Relaxed structures: BaMg2FeH8

One point defect at a time was put into BaMg2FeH8: H vacancy (1-fold site); O interstitial. The perfect cell has 36 atoms. Its lattice was held, and the atoms relaxed.

BaMg2FeH8 (P-3m1), relaxed in r2SCAN+rVV10:
{"group": "P-3m1", "cell": {"a": 4.519, "c": 6.873}, "sites": [["Ba", "1a", 0, 0, 0], ["Fe", "1b", 0, 0, 0.5], ["H", "2d", "1/3", "2/3", 0.1105], ["H", "6i", 0.1602, 0.3204, 0.6362], ["Mg", "2d", "1/3", "2/3", 0.3881]]}

A neutral H vacancy (1-fold site) in BaMg2FeH8 (P-3m1), 36-atom cell, spin-polarized, relaxed in HSE06:
35
Lattice="6.7897 3.92 0 6.7897 -3.92 0 2.2632 3.92 -6.8778" pbc="T T T"
Ba 9.051 -0.005 -6.861
Ba 6.782 3.92 -6.861
H 4.528 2.615 -6.111
H 9.055 2.612 -6.136
H 13.583 2.611 -6.112
H 5.627 0.596 -4.371
H 7.935 0.571 -4.411
H 10.113 0.67 -4.381
H 2.303 2.668 -4.368
H 11.269 2.67 -4.386
H 5.677 4.56 -4.401
H 10.26 4.599 -4.41
H 6.864 2.619 -4.319
H 7.952 4.508 -4.319
Mg 4.552 2.64 -4.2
Mg 9.065 2.609 -4.238
Mg 13.565 2.577 -4.203
Fe 9.036 0.016 -3.445
Fe 6.782 3.924 -3.43
Fe 11.294 3.926 -3.445
Mg 6.757 1.249 -2.692
Mg 11.327 1.304 -2.684
Mg 2.296 1.36 -2.691
H 5.568 -0.665 -2.495
H 7.954 -0.637 -2.509
H 10.151 -0.566 -2.492
H 4.525 1.268 -2.507
H 8.964 1.307 -2.529
H 10.144 3.339 -2.528
H 13.657 1.231 -2.436
H 5.763 3.233 -2.437
H 2.267 1.307 -0.781
H 6.794 1.303 -0.781
H 11.305 1.313 -0.775
Ba 9.055 0.012 -0.007

A neutral H vacancy (1-fold site) in BaMg2FeH8 (P-3m1), 36-atom cell, spin-polarized, relaxed in PBEsol:
35
Lattice="6.7551 3.9001 0 6.7551 -3.9001 0 2.2517 3.9001 -6.8472" pbc="T T T"
Ba 2.253 3.894 -6.84
Ba 6.748 3.898 -6.831
H 4.501 2.599 -6.124
H 9.01 2.598 -6.146
H 13.511 2.602 -6.128
H 5.582 0.599 -4.366
H 7.909 0.584 -4.402
H 10.065 0.649 -4.375
H 2.275 2.664 -4.364
H 11.225 2.663 -4.378
H 5.675 4.523 -4.392
H 10.204 4.558 -4.399
H 6.81 2.629 -4.329
H 7.882 4.489 -4.329
Mg 4.522 2.622 -4.202
Mg 9.017 2.596 -4.232
Mg 13.498 2.572 -4.207
Fe 8.993 0.018 -3.43
Fe 6.742 3.907 -3.419
Fe 11.236 3.904 -3.428
Mg 2.274 1.342 -2.654
Mg 6.727 1.258 -2.655
Mg 11.267 1.299 -2.643
H 5.547 -0.635 -2.474
H 7.919 -0.615 -2.484
H 10.079 -0.584 -2.474
H 4.492 1.248 -2.479
H 8.963 1.277 -2.491
H 10.133 3.298 -2.487
H 13.576 1.22 -2.422
H 5.73 3.233 -2.423
H 2.25 1.302 -0.733
H 6.754 1.3 -0.733
H 11.253 1.303 -0.721
Ba 9.008 0.011 -0.006

A neutral H vacancy (1-fold site) in BaMg2FeH8 (P-3m1), 36-atom cell, spin-polarized, relaxed in r2SCAN:
35
Lattice="6.7987 3.9252 0 6.7987 -3.9252 0 2.2662 3.9252 -6.9116" pbc="T T T"
Ba 2.266 3.92 -6.902
Ba 6.791 3.924 -6.899
H 9.067 2.616 -6.161
H 4.533 2.618 -6.137
H 13.599 2.615 -6.141
H 5.625 0.597 -4.385
H 7.955 0.575 -4.423
H 10.123 0.662 -4.395
H 2.299 2.678 -4.382
H 11.288 2.681 -4.399
H 5.701 4.558 -4.409
H 10.277 4.597 -4.422
H 6.865 2.637 -4.339
Mg 9.074 2.613 -4.258
H 7.946 4.512 -4.339
Mg 4.553 2.642 -4.226
Mg 13.584 2.585 -4.23
Fe 9.049 0.016 -3.462
Fe 11.31 3.931 -3.462
Fe 6.789 3.93 -3.449
Mg 6.769 1.258 -2.699
Mg 11.339 1.308 -2.69
Mg 2.295 1.356 -2.697
H 5.575 -0.655 -2.517
H 7.971 -0.629 -2.529
H 10.154 -0.572 -2.516
H 13.671 1.225 -2.462
H 4.529 1.261 -2.527
H 8.992 1.295 -2.546
H 5.774 3.248 -2.463
H 10.176 3.338 -2.544
H 2.269 1.312 -0.784
H 6.8 1.305 -0.785
H 11.323 1.313 -0.779
Ba 9.066 0.012 -0.007

A neutral H vacancy (1-fold site) in BaMg2FeH8 (P-3m1), 36-atom cell, spin-polarized, relaxed in r2SCAN+rVV10:
35
Lattice="6.7781 3.9133 0 6.7781 -3.9133 0 2.2594 3.9133 -6.8733" pbc="T T T"
Ba 2.261 3.907 -6.865
Ba 6.771 3.912 -6.86
H 4.52 2.609 -6.116
H 9.04 2.608 -6.139
H 13.558 2.607 -6.121
H 5.61 0.599 -4.367
H 7.93 0.578 -4.405
H 10.097 0.66 -4.376
H 2.291 2.667 -4.365
H 11.256 2.668 -4.379
H 5.68 4.546 -4.389
H 10.241 4.582 -4.402
H 6.843 2.626 -4.322
H 7.924 4.502 -4.323
Mg 4.539 2.633 -4.208
Mg 9.047 2.606 -4.239
Mg 13.543 2.579 -4.212
Fe 9.022 0.016 -3.443
Fe 6.769 3.918 -3.43
Fe 11.276 3.919 -3.442
Mg 6.749 1.256 -2.679
Mg 11.305 1.304 -2.669
Mg 2.286 1.351 -2.677
H 5.563 -0.653 -2.497
H 7.944 -0.628 -2.509
H 10.125 -0.575 -2.496
H 4.514 1.26 -2.506
H 8.967 1.294 -2.524
H 10.144 3.324 -2.521
H 13.626 1.226 -2.444
H 5.751 3.238 -2.445
H 2.26 1.306 -0.768
H 6.779 1.302 -0.768
H 11.29 1.308 -0.759
Ba 9.039 0.011 -0.006

A neutral O interstitial in BaMg2FeH8 (P-3m1), 36-atom cell, relaxed in HSE06:
37
Lattice="6.7897 3.92 0 6.7897 -3.92 0 2.2632 3.92 -6.8778" pbc="T T T"
Ba 6.93 3.949 -6.855
Ba 15.666 3.947 -6.855
Ba 11.3 3.886 -6.844
H 4.504 2.786 -6.133
H 9.024 2.626 -6.042
H 13.577 2.624 -6.043
H 5.595 0.664 -4.376
H 10.109 0.653 -4.357
H 2.249 2.671 -4.355
H 6.78 2.681 -4.368
H 11.305 2.677 -4.356
H 5.689 4.569 -4.37
H 10.205 4.571 -4.357
H 7.928 0.633 -4.333
H 7.877 4.571 -4.325
Mg 4.495 2.647 -4.197
Mg 9.04 2.63 -4.149
Mg 13.57 2.613 -4.147
Fe 4.517 0.025 -3.428
Fe 9.034 0.006 -3.41
Fe 6.765 3.933 -3.418
Mg 6.777 1.335 -2.677
Mg 11.283 1.325 -2.676
Mg 2.256 1.294 -2.602
H 5.62 -0.597 -2.496
H 7.956 -0.644 -2.469
H 10.133 -0.624 -2.483
H 4.519 1.285 -2.493
H 9.03 1.264 -2.464
H 13.535 1.267 -2.472
H 5.66 3.299 -2.5
H 7.844 3.298 -2.468
H 10.227 3.307 -2.479
H 6.799 1.341 -0.763
H 11.269 1.345 -0.765
O 2.249 1.302 -0.61
H 2.245 0.517 -0.048

A neutral O interstitial in BaMg2FeH8 (P-3m1), 36-atom cell, relaxed in PBEsol:
37
Lattice="6.7551 3.9001 0 6.7551 -3.9001 0 2.2517 3.9001 -6.8472" pbc="T T T"
Ba 11.242 3.844 -6.815
Ba 6.895 3.946 -6.824
Ba 15.586 3.943 -6.823
H 4.482 2.804 -6.162
H 8.982 2.613 -6.054
H 13.503 2.613 -6.057
H 10.049 0.638 -4.353
H 5.565 0.652 -4.371
H 6.742 2.68 -4.363
H 5.671 4.546 -4.367
H 10.162 4.549 -4.353
H 7.9 0.631 -4.324
H 2.23 2.667 -4.346
H 11.244 2.674 -4.349
H 7.83 4.542 -4.318
Mg 4.475 2.637 -4.202
Mg 8.994 2.619 -4.151
Mg 13.498 2.604 -4.151
Fe 4.495 0.028 -3.415
Fe 8.988 0.007 -3.393
Fe 6.729 3.916 -3.404
Mg 2.243 1.287 -2.571
Mg 6.746 1.332 -2.64
Mg 11.224 1.322 -2.641
H 5.579 -0.59 -2.472
H 10.07 -0.623 -2.459
H 4.499 1.273 -2.473
H 13.474 1.254 -2.45
H 5.636 3.294 -2.476
H 10.186 3.306 -2.452
H 7.919 -0.629 -2.445
H 8.99 1.245 -2.435
H 7.791 3.291 -2.441
H 6.779 1.344 -0.715
H 11.199 1.348 -0.717
O 2.236 1.265 -0.562
H 2.234 0.418 -0.046

A neutral O interstitial in BaMg2FeH8 (P-3m1), 36-atom cell, relaxed in r2SCAN:
37
Lattice="6.7987 3.9252 0 6.7987 -3.9252 0 2.2662 3.9252 -6.9116" pbc="T T T"
Ba 11.315 3.889 -6.878
Ba 6.94 3.959 -6.887
Ba 15.686 3.957 -6.887
H 4.51 2.792 -6.168
H 9.04 2.628 -6.071
H 13.591 2.628 -6.072
H 10.117 0.646 -4.369
H 5.598 0.659 -4.389
H 2.249 2.683 -4.366
H 6.788 2.693 -4.381
H 11.318 2.689 -4.369
H 5.705 4.574 -4.384
H 10.227 4.576 -4.371
H 7.947 0.632 -4.344
H 7.881 4.572 -4.338
Mg 9.053 2.634 -4.175
Mg 13.586 2.617 -4.172
Mg 4.502 2.653 -4.224
Fe 4.523 0.026 -3.445
Fe 9.046 0.007 -3.424
Fe 6.774 3.94 -3.434
Mg 6.787 1.339 -2.683
Mg 11.297 1.329 -2.682
Mg 2.259 1.296 -2.612
H 5.618 -0.595 -2.515
H 7.973 -0.638 -2.486
H 10.137 -0.624 -2.5
H 4.526 1.279 -2.513
H 9.045 1.258 -2.483
H 13.557 1.262 -2.492
H 5.673 3.311 -2.52
H 7.847 3.308 -2.486
H 10.246 3.321 -2.497
H 6.811 1.346 -0.766
H 11.282 1.35 -0.768
O 2.251 1.293 -0.613
H 2.248 0.487 -0.074

A neutral O interstitial in BaMg2FeH8 (P-3m1), 36-atom cell, relaxed in r2SCAN+rVV10:
37
Lattice="6.7781 3.9133 0 6.7781 -3.9133 0 2.2594 3.9133 -6.8733" pbc="T T T"
Ba 6.918 3.946 -6.852
Ba 15.64 3.944 -6.852
Ba 11.28 3.882 -6.841
H 9.015 2.619 -6.051
H 13.547 2.619 -6.052
H 4.497 2.781 -6.145
H 10.088 0.645 -4.354
H 5.584 0.659 -4.37
H 6.769 2.681 -4.364
H 11.283 2.678 -4.351
H 5.685 4.561 -4.368
H 10.192 4.564 -4.351
H 7.919 0.63 -4.327
H 2.242 2.67 -4.349
H 7.861 4.559 -4.32
Mg 4.489 2.643 -4.206
Mg 9.026 2.627 -4.159
Mg 13.545 2.609 -4.156
Fe 4.509 0.025 -3.425
Fe 9.018 0.006 -3.407
Fe 6.754 3.927 -3.416
Mg 6.768 1.335 -2.664
Mg 11.263 1.325 -2.663
Mg 2.251 1.292 -2.591
H 5.605 -0.595 -2.496
H 7.946 -0.638 -2.467
H 10.109 -0.624 -2.481
H 4.512 1.279 -2.492
H 9.018 1.258 -2.465
H 13.516 1.262 -2.474
H 5.653 3.298 -2.502
H 7.826 3.297 -2.466
H 10.213 3.309 -2.476
H 6.793 1.344 -0.751
H 11.245 1.347 -0.753
O 2.244 1.291 -0.595
H 2.242 0.494 -0.042
